Orthorhombic NbTa3Si2 from first principles

This crystal was built from HfTa3Si2 (Fmm2) by replacing Hf by Nb.

How was it computed?
We optimised the atoms and lattice with plane-wave r2SCAN, keeping the symmetry. For comparison we relaxed it with the hybrid HSE06.

Computing times, on virtual CPUs of a shared Intel Xeon server
Method | k-points | One run
r2SCAN | 9×9×9 | 93 s on 1 CPU
r2SCAN+SOC | 9×9×9 | 3 min on 2 CPUs
HSE06 | 7×7×7 | 1.8 min on 4 CPUs
PBEsol+DMFT (w2dynamics) | 8×8×8 | not given
One run is the wall time to compute the 6-atom cell from scratch, at fixed geometry with those k-points, plus any analysis of its bands, orbitals and charges, which differs between methods. DMFT's k-points and times are for primitive cells, which can have fewer atoms, and one run covers its bands and all the iterations of its loop.

The plasma energy is the unscreened one, from the bands' slopes on the Fermi surface, which was sampled on a fine grid of its own, and not on the k-mesh. It is not the plasmon's energy, which is shifted by transitions between bands. Among metals that have been measured, Drude fits to optical data mostly come within 10% of such values for simple and noble metals. They are up to about 40% lower for transition metals and their compounds, and lower still for strongly correlated ones. The mean over directions is a root mean square. Spin-orbit coupling can matter with Ta: in tests on metals with 5d elements, it lowered the plasma energy by 5% typically and 17% at most. The resistivity is only the part that phonons cause in a perfect, ordered crystal, by the Boltzmann equation with harmonic phonons and no thermal expansion. In tests, half of 74 compounds measured 1.1 to 2 times r2SCAN's value, or 1.2 to 2.1 times PBEsol's, in part from their defects. A quarter measured more, carbides often several times as much, and a few about a third less than was computed. Spin-orbit coupling is left out, and can matter with Ta: in tests with Ta, W, Re, Ir and Pt, leaving it out put the resistivity 4 to 36% low. The mean over directions is the inverse of the mean conductivity, and is near a polycrystal's value. HSE06 tends to make a metal's bands too wide and its moments too large, so a GGA is often nearer to measurement.

Where are the atoms?
The crystal is orthorhombic (Fmm2). Its primitive cell in POSCAR format:
NbTa3Si2
1.0
0 4.3695 4.3675
2.5282 0 4.3675
2.5282 4.3695 0
Si Nb Ta
2 1 3
Direct
0.4098 0.4098 0.0902
0.9098 0.9098 0.5902
0.9947 0.9947 0.0053
0.3217 0.3217 0.6783
0.8234 0.4963 0.5037
0.4963 0.8234 0.1766

What is known of its stability?
At 0 K, r2SCAN finds no imaginary vibration in a supercell of 48 atoms.

What does the calculation predict?
Formation energy (eV/atom): r2SCAN gives −0.614, HSE06 gives −0.680
Volume per atom (Å³): r2SCAN gives 16.08, HSE06 gives 16.04
Resistivity from phonons at 300 K (mean over directions), in μΩ cm: r2SCAN gives 39.4
Drude plasma energy (mean over directions), in eV: r2SCAN gives 3.30

It has no band gap in r2SCAN, and the states at the Fermi level are mainly Ta d and Nb d. It has none in HSE06 either. With a finer grid through the Fermi surface, r2SCAN gives a Drude plasma energy (mean over directions) of 3.37 eV. Dynamical mean-field theory (PBEsol+DMFT in w2dynamics; U = 3 eV and J = 0.48 eV on Nb d) describes the paramagnet at 600 K. Such results depend on U and J. The paramagnet is a Fermi liquid. It has a mass enhancement of 1.0 and no large unscreened d moment.